Relaxed structures: Nb2MoO8

Hydrostatic pressure was applied to Nb2MoO8. The atoms and the lattice relaxed at each pressure.

Nb2MoO8 (Cmm2), unstable to distortion according to a learned potential, relaxed in MS-PBEl (VASP):
{"group": "Cmm2", "cell": {"a": 3.785, "b": 20.677, "c": 4.03}, "sites": [["Mo", "2b", 0, 0.5, 0.9731], ["Nb", "4e", 0, 0.3175, 0.9942], ["O", "2a", 0, 0, 0.0372], ["O", "2b", 0, 0.5, 0.5491], ["O", "4e", 0, 0.2096, 0.0482], ["O", "4e", 0, 0.3172, 0.5544], ["O", "4e", 0, 0.4089, 0.0499]]}

Nb2MoO8 (Cmm2), at 2.5 GPa, relaxed in r2SCAN (VASP):
{"group": "Cmm2", "cell": {"a": 3.763, "b": 20.535, "c": 3.925}, "sites": [["Mo", "2b", 0, 0.5, 0.9741], ["Nb", "4e", 0, 0.3172, 0.0064], ["O", "2a", 0, 0, 0.0357], ["O", "2b", 0, 0.5, 0.5377], ["O", "4e", 0, 0.2099, 0.0492], ["O", "4e", 0, 0.3162, 0.5472], ["O", "4e", 0, 0.409, 0.0499]]}

Nb2MoO8 (Cmm2), at 2.5 GPa, relaxed in PBEsol (VASP):
{"group": "Cmm2", "cell": {"a": 3.759, "b": 20.501, "c": 3.898}, "sites": [["Mo", "2b", 0, 0.5, 0.0229], ["Nb", "4e", 0, 0.3169, 0.9886], ["O", "2a", 0, 0, 0.9658], ["O", "2b", 0, 0.5, 0.4653], ["O", "4e", 0, 0.2101, 0.9511], ["O", "4e", 0, 0.3161, 0.4548], ["O", "4e", 0, 0.4088, 0.952]]}

Nb2MoO8 (Cmm2), at 2.5 GPa, relaxed in MS-PBEl (VASP):
{"group": "Cmm2", "cell": {"a": 3.769, "b": 20.604, "c": 3.982}, "sites": [["Mo", "2b", 0, 0.5, 0.9738], ["Nb", "4e", 0, 0.3175, 0.9978], ["O", "2a", 0, 0, 0.0378], ["O", "2b", 0, 0.5, 0.5443], ["O", "4e", 0, 0.2097, 0.0492], ["O", "4e", 0, 0.317, 0.551], ["O", "4e", 0, 0.4089, 0.0505]]}

Nb2MoO8 (Cmm2), at 5 GPa, relaxed in r2SCAN (VASP):
{"group": "Cmm2", "cell": {"a": 3.748, "b": 20.467, "c": 3.898}, "sites": [["Mo", "2b", 0, 0.5, 0.0268], ["Nb", "4e", 0, 0.3172, 0.9904], ["O", "2a", 0, 0, 0.9649], ["O", "2b", 0, 0.5, 0.4661], ["O", "4e", 0, 0.2099, 0.9502], ["O", "4e", 0, 0.3161, 0.4542], ["O", "4e", 0, 0.409, 0.9498]]}

Nb2MoO8 (Cmm2), at 5 GPa, relaxed in PBEsol (VASP):
{"group": "Cmm2", "cell": {"a": 3.744, "b": 20.432, "c": 3.873}, "sites": [["Mo", "2b", 0, 0.5, 0.0241], ["Nb", "4e", 0, 0.3169, 0.9852], ["O", "2a", 0, 0, 0.9667], ["O", "2b", 0, 0.5, 0.4692], ["O", "4e", 0, 0.2101, 0.9506], ["O", "4e", 0, 0.316, 0.4559], ["O", "4e", 0, 0.4088, 0.9519]]}

Nb2MoO8 (Cmm2), at 5 GPa, relaxed in MS-PBEl (VASP):
{"group": "Cmm2", "cell": {"a": 3.754, "b": 20.532, "c": 3.946}, "sites": [["Mo", "2b", 0, 0.5, 0.9738], ["Nb", "4e", 0, 0.3175, 0.0008], ["O", "2a", 0, 0, 0.0379], ["O", "2b", 0, 0.5, 0.5401], ["O", "4e", 0, 0.2097, 0.0501], ["O", "4e", 0, 0.3169, 0.5486], ["O", "4e", 0, 0.4089, 0.051]]}

Nb2MoO8 (Cmm2), at 7.5 GPa, relaxed in r2SCAN (VASP):
{"group": "Cmm2", "cell": {"a": 3.734, "b": 20.401, "c": 3.875}, "sites": [["Mo", "2b", 0, 0.5, 0.028], ["Nb", "4e", 0, 0.3172, 0.9876], ["O", "2a", 0, 0, 0.9655], ["O", "2b", 0, 0.5, 0.4697], ["O", "4e", 0, 0.2099, 0.9496], ["O", "4e", 0, 0.316, 0.4552], ["O", "4e", 0, 0.409, 0.9495]]}

Nb2MoO8 (Cmm2), at 7.5 GPa, relaxed in PBEsol (VASP):
{"group": "Cmm2", "cell": {"a": 3.73, "b": 20.365, "c": 3.853}, "sites": [["Mo", "2b", 0, 0.5, 0.0258], ["Nb", "4e", 0, 0.317, 0.9819], ["O", "2a", 0, 0, 0.9677], ["O", "2b", 0, 0.5, 0.4729], ["O", "4e", 0, 0.2101, 0.9501], ["O", "4e", 0, 0.3159, 0.4565], ["O", "4e", 0, 0.4089, 0.9518]]}

Nb2MoO8 (Cmm2), at 7.5 GPa, relaxed in MS-PBEl (VASP):
{"group": "Cmm2", "cell": {"a": 3.74, "b": 20.463, "c": 3.917}, "sites": [["Mo", "2b", 0, 0.5, 0.0264], ["Nb", "4e", 0, 0.3175, 0.9968], ["O", "2a", 0, 0, 0.9619], ["O", "2b", 0, 0.5, 0.4635], ["O", "4e", 0, 0.2097, 0.9491], ["O", "4e", 0, 0.3168, 0.4532], ["O", "4e", 0, 0.409, 0.9484]]}
